Relaxed structures: Si7CGe6

In Si7CGe6, one Si atom in 14 (site 2 of 3) was replaced by B, Al or Ga. All runs used one cell of 28 atoms, in which the atoms and the lattice relaxed.

Si7CGe6 (R3), relaxed in r2SCAN (VASP):
{"group": "R3", "cell": {"a": 10.016, "c": 9.298}, "sites": [["C", "3a", 0, 0, 0.2477], ["Ge", "9b", 0.0541, 0.2415, 0.9281], ["Ge", "9b", 0.1463, 0.7205, 0.2388], ["Si", "3a", 0, 0, 0.0378], ["Si", "9b", 0.053, 0.2372, 0.6722], ["Si", "9b", 0.1681, 0.703, 0.9825]]}

Si7CGe6 (R3), relaxed in PBEsol (GPAW):
{"group": "R3", "cell": {"a": 10.029, "c": 9.315}, "sites": [["C", "3a", 0, 0, 0.2475], ["Ge", "9b", 0.0547, 0.2417, 0.9291], ["Ge", "9b", 0.1465, 0.7209, 0.2377], ["Si", "3a", 0, 0, 0.0389], ["Si", "9b", 0.0535, 0.2371, 0.6728], ["Si", "9b", 0.1686, 0.702, 0.9815]]}

B substituting for Si (site 2 of 3) in Si7CGe6 (R3), 1 in 14, relaxed in r2SCAN (VASP):
28
Lattice="4.9368 2.8659 -6.1483 -4.9561 2.8579 -6.1678 0.0165 5.7267 6.1595" pbc="T T T"
Ge -2.132 5.253 -8.359
Ge 0.655 7.789 -8.382
Ge 1.42 4.134 -8.118
B 1.136 4.356 -5.986
Si -1.763 5.382 -5.997
Si 0.657 7.395 -6.018
Ge -2.862 3.308 -5.491
Ge 3.263 4.44 -5.538
Ge -0.643 9.346 -5.487
C 0.114 5.595 -5.424
Si 0.036 5.684 -3.477
Si 3.498 4.433 -3.167
Si -2.88 3.257 -3.119
Si -0.604 9.421 -3.114
Si 0.636 1.748 -2.968
Si -3.773 7.171 -2.933
Si 3.096 8.323 -2.878
Ge -0.665 3.654 -2.394
Ge 2.129 6.187 -2.391
Ge -1.431 7.312 -2.444
Si -1.379 7.332 -0.074
Si -0.673 3.647 -0.028
Si 2.053 6.23 -0.024
Ge 0.73 8.022 0.817
Ge 1.477 4.108 0.873
Ge -2.098 5.294 0.888
C 0.01 5.738 3.854
Si -0.04 5.749 5.804

B substituting for Si (site 2 of 3) in Si7CGe6 (R3), 1 in 14, relaxed in PBEsol (GPAW):
28
Lattice="4.9327 2.8652 -6.1505 -4.9638 2.8578 -6.1791 0.0218 5.7333 6.1697" pbc="T T T"
Ge -2.143 5.248 -8.356
Ge 0.646 7.791 -8.385
Ge 1.41 4.131 -8.099
B 1.12 4.367 -5.98
Si -1.753 5.389 -5.992
Si 0.657 7.381 -6.016
Ge -2.874 3.31 -5.514
Ge 3.236 4.433 -5.549
Ge -0.643 9.346 -5.503
C 0.119 5.584 -5.432
Si 0.035 5.686 -3.492
Si 3.497 4.429 -3.172
Si -2.887 3.25 -3.133
Si -0.595 9.431 -3.122
Si 0.636 1.739 -2.968
Si -3.788 7.18 -2.929
Si 3.096 8.341 -2.864
Ge -1.438 7.314 -2.461
Ge -0.667 3.655 -2.4
Ge 2.126 6.195 -2.395
Si -1.372 7.335 -0.081
Si -0.667 3.642 -0.024
Si 2.046 6.246 -0.02
Ge 0.731 8.052 0.827
Ge 1.486 4.11 0.885
Ge -2.099 5.297 0.9
C 0.01 5.747 3.859
Si -0.043 5.761 5.802

Al substituting for Si (site 2 of 3) in Si7CGe6 (R3), 1 in 14, relaxed in r2SCAN (VASP):
28
Lattice="5.0264 2.8896 -6.2361 -5.0009 2.9167 -6.2028 -0.0362 5.8005 6.2167" pbc="T T T"
Ge 1.531 4.159 -8.464
Ge -2.125 5.35 -8.445
Ge 0.685 7.887 -8.439
Si -1.849 5.518 -6.051
Al 1.148 4.398 -6.039
Si 0.61 7.574 -6.044
Ge 3.59 4.509 -5.585
Ge -2.822 3.379 -5.542
Ge -0.684 9.525 -5.545
C -0.074 5.895 -5.38
Si -0.031 5.828 -3.46
Si -2.906 3.354 -3.171
Si 3.564 4.497 -3.206
Si -0.662 9.551 -3.163
Si 0.65 1.723 -2.959
Si 3.168 8.371 -2.981
Si -3.832 7.268 -2.933
Ge -0.662 3.697 -2.453
Ge 2.142 6.258 -2.453
Ge -1.486 7.45 -2.403
Si -0.679 3.738 -0.073
Si 2.085 6.234 -0.067
Si -1.455 7.397 -0.027
Ge 1.45 4.162 0.879
Ge -2.168 5.324 0.874
Ge 0.679 7.869 0.9
C -0.021 5.782 3.916
Si -0.011 5.795 5.867

Al substituting for Si (site 2 of 3) in Si7CGe6 (R3), 1 in 14, relaxed in PBEsol (GPAW):
28
Lattice="5.034 2.8929 -6.2491 -5.0043 2.9216 -6.2116 -0.0397 5.808 6.2273" pbc="T T T"
Ge 1.545 4.163 -8.464
Ge -2.125 5.357 -8.452
Ge 0.686 7.899 -8.444
Si -1.847 5.535 -6.055
Al 1.131 4.412 -6.036
Si 0.612 7.579 -6.046
Ge -2.822 3.389 -5.559
Ge 3.586 4.51 -5.615
Ge -0.68 9.541 -5.562
C -0.081 5.912 -5.384
Si -0.032 5.838 -3.47
Si -2.913 3.361 -3.18
Si 3.568 4.498 -3.227
Si -0.655 9.566 -3.172
Si 0.655 1.71 -2.957
Si 3.185 8.386 -2.98
Si -3.846 7.281 -2.928
Ge -0.654 3.698 -2.471
Ge 2.146 6.269 -2.47
Ge -1.492 7.459 -2.411
Si -0.678 3.745 -0.083
Si 2.085 6.24 -0.077
Si -1.457 7.402 -0.028
Ge 1.449 4.168 0.89
Ge -2.175 5.327 0.884
Ge 0.682 7.881 0.908
C -0.021 5.786 3.924
Si -0.011 5.802 5.866

Ga substituting for Si (site 2 of 3) in Si7CGe6 (R3), 1 in 14, relaxed in r2SCAN (VASP):
28
Lattice="5.0245 2.8885 -6.2327 -4.9998 2.913 -6.2013 -0.0335 5.8005 6.2165" pbc="T T T"
Ge 1.525 4.159 -8.464
Ge -2.124 5.347 -8.439
Ge 0.684 7.886 -8.433
Ga 1.173 4.36 -6.051
Si -1.845 5.512 -6.048
Si 0.612 7.566 -6.041
Ge 3.589 4.514 -5.575
Ge -2.825 3.379 -5.536
Ge -0.681 9.52 -5.54
C -0.073 5.892 -5.377
Si -0.026 5.822 -3.461
Si -2.905 3.356 -3.165
Si 3.561 4.497 -3.199
Si -0.665 9.547 -3.159
Si 0.65 1.727 -2.956
Si 3.169 8.37 -2.974
Si -3.829 7.266 -2.932
Ge -0.661 3.698 -2.451
Ge 2.142 6.259 -2.45
Ge -1.483 7.444 -2.403
Si -0.68 3.741 -0.071
Si 2.087 6.234 -0.065
Si -1.459 7.398 -0.029
Ge 1.451 4.162 0.88
Ge -2.169 5.326 0.877
Ge 0.673 7.866 0.898
C -0.018 5.784 3.916
Si -0.012 5.796 5.867

Ga substituting for Si (site 2 of 3) in Si7CGe6 (R3), 1 in 14, relaxed in PBEsol (GPAW):
28
Lattice="5.0331 2.8933 -6.2465 -5.0038 2.9173 -6.2115 -0.0354 5.8092 6.2283" pbc="T T T"
Ge 1.538 4.165 -8.47
Ge -2.125 5.355 -8.448
Ge 0.685 7.901 -8.438
Ga 1.165 4.368 -6.052
Si -1.841 5.528 -6.053
Si 0.615 7.572 -6.042
Ge -2.825 3.389 -5.555
Ge 3.592 4.518 -5.603
Ge -0.676 9.538 -5.559
C -0.08 5.91 -5.381
Si -0.027 5.833 -3.472
Si -2.912 3.365 -3.175
Si 3.567 4.501 -3.217
Si -0.658 9.563 -3.169
Si 0.656 1.715 -2.954
Si 3.187 8.388 -2.974
Si -3.842 7.28 -2.928
Ge -0.654 3.701 -2.469
Ge 2.146 6.273 -2.467
Ge -1.488 7.454 -2.412
Si -0.677 3.75 -0.081
Si 2.089 6.241 -0.074
Si -1.462 7.402 -0.03
Ge 1.452 4.168 0.89
Ge -2.176 5.329 0.888
Ge 0.675 7.876 0.908
C -0.017 5.791 3.925
Si -0.009 5.804 5.868
